Relaxed structures: CaCu2O3

In CaCu2O3, every Cu atom was replaced by Mn, Co or Cd. Each began in the structure of CaCu2O3, and the atoms and the lattice relaxed within its symmetry.

CaCu2O3 (Cmmm), relaxed in HSE06:
{"group": "Cmmm", "cell": {"a": 3.895, "b": 11.315, "c": 3.265}, "sites": [["Ca", "2a", 0, 0, 0], ["Cu", "4j", 0, 0.3335, 0.5], ["O", "2c", 0, 0.5, 0.5], ["O", "4j", 0, 0.1649, 0.5]]}

CaMn2O3 (Cmmm), spin-polarized, unstable to distortion according to a learned potential, relaxed in r2SCAN:
{"group": "Cmmm", "cell": {"a": 3.943, "b": 11.645, "c": 3.233}, "sites": [["Ca", "2a", 0, 0, 0], ["Mn", "4j", 0, 0.3355, 0.5], ["O", "2c", 0, 0.5, 0.5], ["O", "4j", 0, 0.165, 0.5]]}

CaMn2O3 (Cmmm), spin-polarized, unstable to distortion according to a learned potential, relaxed in PBEsol:
{"group": "Cmmm", "cell": {"a": 3.841, "b": 11.418, "c": 3.187}, "sites": [["Ca", "2a", 0, 0, 0], ["Mn", "4j", 0, 0.3347, 0.5], ["O", "2c", 0, 0.5, 0.5], ["O", "4j", 0, 0.1655, 0.5]]}

CaMn2O3 (Cmmm), spin-polarized, unstable to distortion according to a learned potential, relaxed in HSE06:
{"group": "Cmmm", "cell": {"a": 4.07, "b": 11.833, "c": 3.293}, "sites": [["Ca", "2a", 0, 0, 0], ["Mn", "4j", 0, 0.3337, 0.5], ["O", "2c", 0, 0.5, 0.5], ["O", "4j", 0, 0.1612, 0.5]]}

CaCo2O3 (Cmmm), spin-polarized, unstable to distortion according to a learned potential, relaxed in PBEsol:
{"group": "Cmmm", "cell": {"a": 3.756, "b": 11.207, "c": 3.181}, "sites": [["Ca", "2a", 0, 0, 0], ["Co", "4j", 0, 0.3363, 0.5], ["O", "2c", 0, 0.5, 0.5], ["O", "4j", 0, 0.1689, 0.5]]}

CaCd2O3 (Cmmm), unstable to distortion according to a learned potential, relaxed in PBEsol:
{"group": "Cmmm", "cell": {"a": 4.52, "b": 12.129, "c": 3.237}, "sites": [["Ca", "2a", 0, 0, 0], ["Cd", "4j", 0, 0.3287, 0.5], ["O", "2c", 0, 0.5, 0.5], ["O", "4j", 0, 0.1506, 0.5]]}

CaCd2O3 (Cmmm), unstable to distortion according to a learned potential, relaxed in HSE06:
{"group": "Cmmm", "cell": {"a": 4.556, "b": 12.137, "c": 3.297}, "sites": [["Ca", "2a", 0, 0, 0], ["Cd", "4j", 0, 0.3294, 0.5], ["O", "2c", 0, 0.5, 0.5], ["O", "4j", 0, 0.1521, 0.5]]}

CaMn2O3 (Cmmm), held on the lattice of CaCu2O3, spin-polarized, relaxed in r2SCAN:
{"group": "Cmmm", "cell": {"a": 3.879, "b": 11.346, "c": 3.227}, "sites": [["Ca", "2a", 0, 0, 0], ["Mn", "4j", 0, 0.3354, 0.5], ["O", "2c", 0, 0.5, 0.5], ["O", "4j", 0, 0.164, 0.5]]}

CaMn2O3 (Cmmm), held on the lattice of CaCu2O3, spin-polarized, relaxed in PBEsol:
{"group": "Cmmm", "cell": {"a": 3.868, "b": 11.299, "c": 3.216}, "sites": [["Ca", "2a", 0, 0, 0], ["Mn", "4j", 0, 0.3343, 0.5], ["O", "2c", 0, 0.5, 0.5], ["O", "4j", 0, 0.1644, 0.5]]}

CaMn2O3 (Cmmm), held on the lattice of CaCu2O3, spin-polarized, relaxed in HSE06:
{"group": "Cmmm", "cell": {"a": 3.896, "b": 11.315, "c": 3.266}, "sites": [["Ca", "2a", 0, 0, 0], ["Mn", "4j", 0, 0.3352, 0.5], ["O", "2c", 0, 0.5, 0.5], ["O", "4j", 0, 0.1631, 0.5]]}
